Relaxed structures: Be2Cd3SSe4

In Be2Cd3SSe4, a fraction x of the Cd atoms was replaced by Zn. Every composition used one cell of 10 atoms with 3 of these sites, and the atoms and the lattice relaxed.

Be2Cd3SSe4 (Imm2), relaxed in HSE06 (VASP):
{"group": "Imm2", "cell": {"a": 3.97, "b": 20.441, "c": 5.653}, "sites": [["Be", "4d", 0, 0.2924, 0.0176], ["Cd", "2b", 0, 0.5, 0.9798], ["Cd", "4d", 0, 0.1116, 0.0104], ["S", "2a", 0, 0, 0.2066], ["Se", "4d", 0, 0.2139, 0.2974], ["Se", "4d", 0, 0.3872, 0.2065]]}

Be2ZnCd2SSe4 (Cm), relaxed in PBEsol (VASP):
{"group": "Cm", "cell": {"a": 20.666, "b": 3.894, "c": 5.527, "beta": 105.39}, "sites": [["Be", "2a", 0.204, 0.5, 0.717], ["Be", "2a", 0.2898, 0, 0.3005], ["Cd", "2a", 0.0037, 0.5, 0.4886], ["Cd", "2a", 0.3928, 0.5, 0.9049], ["S", "2a", 0.0073, 0, 0.2091], ["Se", "2a", 0.1128, 0.5, 0.8562], ["Se", "2a", 0.2064, 0, 0.4931], ["Se", "2a", 0.2862, 0.5, 0.0748], ["Se", "2a", 0.3871, 0, 0.5881], ["Zn", "2a", 0.11, 0, 0.1176]]}

Be2ZnCd2SSe4 (Cm), relaxed in r2SCAN (VASP):
{"group": "Cm", "cell": {"a": 20.845, "b": 3.919, "c": 5.556, "beta": 105.33}, "sites": [["Be", "2a", 0.2037, 0.5, 0.7184], ["Be", "2a", 0.2899, 0, 0.3017], ["Cd", "2a", 0.0039, 0.5, 0.4891], ["Cd", "2a", 0.3927, 0.5, 0.905], ["S", "2a", 0.0075, 0, 0.2081], ["Se", "2a", 0.1127, 0.5, 0.8567], ["Se", "2a", 0.2062, 0, 0.492], ["Se", "2a", 0.2861, 0.5, 0.0739], ["Se", "2a", 0.3871, 0, 0.5873], ["Zn", "2a", 0.1101, 0, 0.1177]]}

Be2Zn2CdSSe4 (Imm2), relaxed in PBEsol (VASP):
{"group": "Imm2", "cell": {"a": 3.851, "b": 19.485, "c": 5.451}, "sites": [["Be", "4d", 0, 0.2932, 0.0102], ["Cd", "2b", 0, 0.5, 0.9853], ["S", "2a", 0, 0, 0.1938], ["Se", "4d", 0, 0.2063, 0.2808], ["Se", "4d", 0, 0.387, 0.2383], ["Zn", "4d", 0, 0.1065, 0.0061]]}

Be2Zn2CdSSe4 (Imm2), relaxed in r2SCAN (VASP):
{"group": "Imm2", "cell": {"a": 3.873, "b": 19.625, "c": 5.482}, "sites": [["Be", "4d", 0, 0.2935, 0.0115], ["Cd", "2b", 0, 0.5, 0.9851], ["S", "2a", 0, 0, 0.1921], ["Se", "4d", 0, 0.2062, 0.28], ["Se", "4d", 0, 0.3871, 0.2388], ["Zn", "4d", 0, 0.1068, 0.006]]}

Be2Zn3SSe4 (Imm2), relaxed in PBEsol (VASP):
{"group": "Imm2", "cell": {"a": 3.798, "b": 19.053, "c": 5.381}, "sites": [["Be", "4d", 0, 0.2959, 0.0082], ["S", "2a", 0, 0, 0.2323], ["Se", "4d", 0, 0.2064, 0.2764], ["Se", "4d", 0, 0.3941, 0.2291], ["Zn", "2b", 0, 0.5, 0.978], ["Zn", "4d", 0, 0.1033, 0.0061]]}

Be2Zn3SSe4 (Imm2), relaxed in r2SCAN (VASP):
{"group": "Imm2", "cell": {"a": 3.82, "b": 19.157, "c": 5.41}, "sites": [["Be", "4d", 0, 0.2961, 0.0088], ["S", "2a", 0, 0, 0.2326], ["Se", "4d", 0, 0.2062, 0.2754], ["Se", "4d", 0, 0.3943, 0.2297], ["Zn", "2b", 0, 0.5, 0.9783], ["Zn", "4d", 0, 0.1032, 0.0056]]}
